Relaxed structures: Rb3Sb

In Rb3Sb, one Sb atom in 6 was replaced by Ge, Se or Sn. All runs used one cell of 24 atoms, in which the atoms and the lattice relaxed.

Ge substituting for Sb in Rb3Sb (P63/mmc), 1 in 6, spin-polarized, relaxed in PBEsol (VASP):
{"group": "P-62m", "cell": {"a": 10.87, "c": 11.202}, "sites": [["Ge", "1a", 0, 0, 0], ["Rb", "2e", 0, 0, 0.3313], ["Rb", "3f", 0, 0.3262, 0], ["Rb", "3g", 0, 0.3308, 0.5], ["Rb", "4h", "1/3", "2/3", 0.3336], ["Rb", "6i", 0, 0.6591, 0.1714], ["Sb", "2c", "1/3", "2/3", 0], ["Sb", "3g", 0, 0.6637, 0.5]]}

Se substituting for Sb in Rb3Sb (P63/mmc), 1 in 6, spin-polarized, relaxed in PBEsol (VASP):
{"group": "P-62m", "cell": {"a": 10.85, "c": 11.137}, "sites": [["Rb", "2e", 0, 0, 0.1775], ["Rb", "3f", 0, 0.6679, 0], ["Rb", "3g", 0, 0.6846, 0.5], ["Rb", "4h", "1/3", "2/3", 0.1658], ["Rb", "6i", 0, 0.3505, 0.3284], ["Sb", "2d", "1/3", "2/3", 0.5], ["Sb", "3f", 0, 0.3329, 0], ["Se", "1b", 0, 0, 0.5]]}

Sn substituting for Sb in Rb3Sb (P63/mmc), 1 in 6, spin-polarized, relaxed in PBEsol (VASP):
{"group": "P-62m", "cell": {"a": 10.926, "c": 11.268}, "sites": [["Rb", "2e", 0, 0, 0.3375], ["Rb", "3f", 0, 0.6636, 0], ["Rb", "3g", 0, 0.6674, 0.5], ["Rb", "4h", "1/3", "2/3", 0.3327], ["Rb", "6i", 0, 0.3368, 0.1724], ["Sb", "2c", "1/3", "2/3", 0], ["Sb", "3g", 0, 0.3353, 0.5], ["Sn", "1a", 0, 0, 0]]}
